Relaxed structures: Te

In strained Te, one Te atom in 27 was replaced by As, Br or Bi. All runs used one cell of 27 atoms, in which the atoms and the lattice normal to the strained plane relaxed.

Te (P3221), under +1% of biaxial strain in the (0001) plane, relaxed in PBE+D3(BJ) (GPAW) (doubtful: the k-mesh, or the interpolation on it, may be too coarse):
{"group": "P3_221", "cell": {"a": 4.353, "c": 6.01}, "sites": [["Te", "3b", 0, 0.7315, "5/6"]]}

Te (P3221), under +1% of biaxial strain in the (0001) plane, relaxed in r2SCAN+D3(BJ) (GPAW) (doubtful: the k-mesh, or the interpolation on it, may be too coarse):
{"group": "P3_221", "cell": {"a": 4.353, "c": 6.07}, "sites": [["Te", "3b", 0, 0.739, "5/6"]]}

Te (P3221), under +1% of biaxial strain in the (0001) plane, relaxed in optB88-vdW (CP2K):
{"group": "P3_221", "cell": {"a": 4.353, "c": 6.332}, "sites": [["Te", "3b", 0, 0.7335, "5/6"]]}

As substituting for Te in Te (P3221), under +1% of biaxial strain in the (0001) plane, 1 in 27, relaxed in PBE+D3(BJ) (GPAW) (doubtful: the k-mesh, or the interpolation on it, may be too coarse):
27
Lattice="-0.0546 -7.571 5.9786 6.584 -3.7383 -5.9786 6.475 3.7384 5.8562" pbc="T T T"
As 7.213 -4.87 -3.999
Te 5.442 -3.879 -2.147
Te 7.118 -2.784 -0.13
Te 4.977 -6.519 0.028
Te 9.325 -6.456 -0.039
Te 2.769 -2.735 -0.003
Te 11.706 -2.59 0.188
Te 9.322 -8.499 1.932
Te 7.093 -4.763 1.906
Te 11.481 -4.715 1.95
Te 4.836 -1.012 1.886
Te 9.193 -1.034 1.904
Te 4.932 -8.585 1.979
Te 2.724 -4.759 1.979
Te 2.883 -0.144 3.648
Te 3.121 -7.59 3.93
Te 7.497 -7.554 3.892
Te 5.304 -3.79 3.91
Te 9.643 -3.787 3.918
Te 7.422 -0.016 3.875
Te 0.948 -3.786 3.961
Te 9.232 -6.553 5.922
Te 4.897 -6.527 5.897
Te 7.069 -2.771 5.905
Te 0.602 -6.674 6.106
Te 7.017 -4.807 7.908
Te 5.29 -3.839 9.945

As substituting for Te in Te (P3221), under +1% of biaxial strain in the (0001) plane, 1 in 27, relaxed in optB88-vdW (CP2K):
27
Lattice="-0.0477 -7.567 6.3276 6.5771 -3.7422 -6.3276 6.4818 3.7423 6.2122" pbc="T T T"
As 7.196 -4.851 -4.231
Te 5.455 -3.845 -2.257
Te 7.145 -2.786 -0.137
Te 2.763 -2.757 0.001
Te 4.965 -6.53 0.06
Te 11.667 -2.613 0.314
Te 4.871 -0.996 1.918
Te 9.289 -8.526 2.033
Te 7.109 -4.737 2.021
Te 9.237 -1.016 2.044
Te 4.948 -8.607 2.096
Te 2.733 -4.77 2.096
Te 11.454 -4.735 2.159
Te 2.927 -0.12 3.763
Te 3.14 -7.583 4.133
Te 7.517 -7.552 4.133
Te 5.326 -3.757 4.132
Te 7.453 -0.02 4.123
Te 0.975 -3.79 4.191
Te 9.633 -3.762 4.225
Te 4.892 -6.499 6.179
Te 9.232 -6.562 6.272
Te 7.041 -2.767 6.273
Te 2.741 -2.741 6.282
Te 0.571 -6.665 6.449
Te 6.998 -4.801 8.384
Te 5.29 -3.857 10.542

Br substituting for Te in Te (P3221), under +1% of biaxial strain in the (0001) plane, 1 in 27, relaxed in PBE+D3(BJ) (GPAW) (doubtful: the k-mesh, or the interpolation on it, may be too coarse):
27
Lattice="-0.0116 -7.5462 6.0585 6.541 -3.763 -6.0585 6.5178 3.763 6.0327" pbc="T T T"
Br 7.038 -4.633 -4.042
Te 5.066 -3.672 -1.782
Te 2.811 -2.866 -0.123
Te 4.902 -6.555 0.04
Te 7.018 -2.761 0.046
Te 9.395 -6.512 0.134
Te 9.286 -1.062 1.948
Te 4.959 -8.598 2.017
Te 2.803 -4.863 2.017
Te 11.456 -4.79 1.982
Te 4.942 -1.011 2.025
Te 9.328 -8.578 2.059
Te 7.093 -4.798 2.05
Te 7.464 -0.088 3.874
Te 7.537 -7.571 4.04
Te 3.218 -7.527 3.993
Te 5.345 -3.799 4.049
Te 9.701 -3.796 4.025
Te 3.186 -0.018 4.057
Te 1.069 -3.872 4.156
Te 0.64 -6.228 5.815
Te 9.298 -6.554 6.026
Te 4.947 -6.54 6.041
Te 7.128 -2.77 6.017
Te 4.932 0.991 6.009
Te 7.119 -4.784 8.016
Te 5.393 -3.7 10.02

Br substituting for Te in Te (P3221), under +1% of biaxial strain in the (0001) plane, 1 in 27, relaxed in optB88-vdW (CP2K):
27
Lattice="-0.0107 -7.5457 6.4038 6.5401 -3.7636 -6.4038 6.5187 3.7636 6.3784" pbc="T T T"
Br 7.055 -4.664 -4.272
Te 5.101 -3.694 -1.796
Te 2.775 -2.84 -0.189
Te 4.884 -6.558 0.081
Te 7.038 -2.77 0.138
Te 9.399 -6.506 0.218
Te 9.324 -1.039 2.047
Te 4.967 -8.611 2.132
Te 2.749 -4.769 2.132
Te 11.497 -4.734 2.068
Te 9.289 -8.598 2.191
Te 7.099 -4.814 2.22
Te 4.873 -1.019 2.17
Te 7.457 -0.088 4.02
Te 3.23 -7.512 4.183
Te 9.744 -3.784 4.245
Te 7.536 -7.59 4.293
Te 5.343 -3.815 4.3
Te 3.156 -0.034 4.325
Te 1.065 -3.828 4.453
Te 0.641 -6.269 6.06
Te 9.317 -6.562 6.349
Te 7.144 -2.775 6.342
Te 4.963 1.009 6.317
Te 4.917 -6.571 6.397
Te 7.131 -4.796 8.422
Te 5.391 -3.72 10.504

Bi substituting for Te in Te (P3221), under +1% of biaxial strain in the (0001) plane, 1 in 27, relaxed in PBE+D3(BJ) (GPAW) (doubtful: the k-mesh, or the interpolation on it, may be too coarse):
27
Lattice="-0.0538 -7.5705 6.0504 6.5832 -3.7387 -6.0504 6.4758 3.7388 5.9315" pbc="T T T"
Bi 7.264 -4.96 -4.047
Te 5.364 -3.779 -2.032
Te 7.132 -2.781 -0.065
Te 4.947 -6.501 0.028
Te 9.292 -6.48 -0.035
Te 2.778 -2.784 -0.002
Te 11.557 -2.698 0.129
Te 9.251 -8.547 1.937
Te 4.917 -0.992 1.889
Te 4.916 -8.556 2.004
Te 2.759 -4.821 2.004
Te 7.084 -4.767 1.969
Te 11.424 -4.774 1.999
Te 9.27 -0.997 1.951
Te 3.052 -0.07 3.759
Te 7.459 0.002 3.924
Te 3.121 -7.555 3.979
Te 7.5 -7.581 3.958
Te 0.986 -3.819 4.009
Te 5.301 -3.766 3.971
Te 9.639 -3.768 3.976
Te 0.555 -6.555 6.039
Te 9.256 -6.568 5.981
Te 4.884 -6.513 5.962
Te 7.051 -2.755 5.968
Te 7.026 -4.8 7.97
Te 5.283 -3.849 10.004

Bi substituting for Te in Te (P3221), under +1% of biaxial strain in the (0001) plane, 1 in 27, relaxed in r2SCAN+D3(BJ) (GPAW) (doubtful: the k-mesh, or the interpolation on it, may be too coarse):
27
Lattice="-0.056 -7.5718 6.1384 6.5854 -3.7374 -6.1384 6.4736 3.7375 6.0131" pbc="T T T"
Bi 7.254 -4.938 -4.106
Te 5.415 -3.779 -2.039
Te 7.133 -2.817 -0.058
Te 4.928 -6.527 0.041
Te 9.285 -6.504 -0.038
Te 2.752 -2.813 0.001
Te 11.555 -2.711 0.193
Te 4.886 -0.962 1.881
Te 4.897 -8.526 2.032
Te 9.231 -8.514 1.955
Te 2.739 -4.786 2.032
Te 7.071 -4.737 2.007
Te 9.25 -0.964 1.984
Te 11.412 -4.734 2.058
Te 3.063 -0.074 3.746
Te 3.151 -7.553 4.024
Te 7.539 -7.586 4.013
Te 5.335 -3.765 4.025
Te 7.483 -0.005 3.977
Te 1.023 -3.811 4.064
Te 9.665 -3.767 4.053
Te 4.866 -6.538 6.024
Te 0.528 -6.6 6.104
Te 9.237 -6.606 6.065
Te 7.03 -2.786 6.053
Te 7.003 -4.776 8.071
Te 5.309 -3.87 10.135

Bi substituting for Te in Te (P3221), under +1% of biaxial strain in the (0001) plane, 1 in 27, relaxed in optB88-vdW (CP2K):
27
Lattice="-0.0508 -7.5688 6.3949 6.5802 -3.7404 -6.3949 6.4787 3.7405 6.2753" pbc="T T T"
Bi 7.251 -4.941 -4.277
Te 5.388 -3.77 -2.12
Te 7.148 -2.79 -0.061
Te 9.276 -6.49 -0.04
Te 2.753 -2.783 0.011
Te 4.941 -6.516 0.054
Te 11.513 -2.713 0.238
Te 4.951 -0.982 1.93
Te 9.238 -8.569 2.029
Te 4.928 -8.574 2.118
Te 2.759 -4.818 2.118
Te 7.091 -4.753 2.092
Te 9.298 -0.995 2.088
Te 11.399 -4.798 2.187
Te 3.089 -0.037 3.879
Te 3.139 -7.556 4.182
Te 7.523 -7.579 4.186
Te 1 -3.796 4.226
Te 5.311 -3.74 4.195
Te 7.478 0.012 4.157
Te 9.63 -3.762 4.263
Te 4.888 -6.5 6.248
Te 9.247 -6.583 6.326
Te 7.028 -2.749 6.317
Te 0.537 -6.57 6.357
Te 7.016 -4.796 8.42
Te 5.287 -3.864 10.573
